Relaxed structures: MgLa

Films of MgLa with (110) faces were cut to different thicknesses. Each has the bulk's composition, and bare surfaces. The in-plane lattice was held at the bulk's, and all atoms relaxed.

The (110) surface of MgLa (Pm-3m), 8.4 Å film, relaxed in PBE:
6
Lattice="3.9635 0 0 0 5.6052 0 0 0 18.6074" pbc="T T F"
Mg 1.982 0 6.537
La 0 2.803 6.609
La 0 0 9.304
Mg 1.982 2.803 9.304
La 0 2.803 11.999
Mg 1.982 0 12.07

The (110) surface of MgLa (Pm-3m), 11.2 Å film, relaxed in PBE:
8
Lattice="3.9635 0 0 0 5.6052 0 0 0 21.4111" pbc="T T F"
La 0 2.803 6.508
Mg 1.982 0 6.646
Mg 1.982 2.803 9.201
La 0 0 9.438
La 0 2.803 11.973
Mg 1.982 0 12.21
Mg 1.982 2.803 14.766
La 0 0 14.903

The (110) surface of MgLa (Pm-3m), 14.0 Å film, relaxed in PBE:
10
Lattice="3.9635 0 0 0 5.6052 0 0 0 24.2148" pbc="T T F"
Mg 1.982 0 6.537
La 0 2.803 6.62
La 0 0 9.32
Mg 1.982 2.803 9.317
Mg 1.982 0 12.107
La 0 2.803 12.107
La 0 0 14.894
Mg 1.982 2.803 14.898
La 0 2.803 17.595
Mg 1.982 0 17.677

The (110) surface of MgLa (Pm-3m), 16.8 Å film, relaxed in PBE:
12
Lattice="3.9635 0 0 0 5.6052 0 0 0 27.0184" pbc="T T F"
Mg 1.982 0 6.587
La 0 2.803 6.572
Mg 1.982 2.803 9.267
La 0 0 9.377
La 0 2.803 12.056
Mg 1.982 0 12.152
Mg 1.982 2.803 14.867
La 0 0 14.963
La 0 2.803 17.641
Mg 1.982 0 17.752
La 0 0 20.447
Mg 1.982 2.803 20.432
